Relaxed structures: Fe2AlB2

In Fe2AlB2, every Al atom was replaced by Zn or Ga. Each began in the structure of Fe2AlB2, and the atoms and the lattice relaxed within its symmetry.

Fe2AlB2 (Cmmm), spin-polarized, relaxed in PBE (GPAW):
{"group": "Cmmm", "cell": {"a": 2.918, "b": 11.039, "c": 2.867}, "sites": [["Al", "2a", 0, 0, 0], ["B", "4i", 0, 0.2064, 0], ["Fe", "4j", 0, 0.3538, 0.5]]}
